Relaxed structures: MnFe2Ni5

In MnFe2Ni5, every Fe atom was replaced by Co or Pt. Each began in the structure of MnFe2Ni5, and the atoms and the lattice relaxed within its symmetry.

MnPt2Ni5 (Cmmm), held on the lattice of MnFe2Ni5, spin-polarized, relaxed in PBEsol (VASP):
{"group": "Cmmm", "cell": {"a": 4.964, "b": 6.985, "c": 4.984}, "sites": [["Mn", "2d", 0, 0, 0.5], ["Ni", "2b", 0, 0.5, 0], ["Ni", "8m", 0.25, 0.25, 0.2491], ["Pt", "2a", 0, 0, 0], ["Pt", "2c", 0, 0.5, 0.5]]}
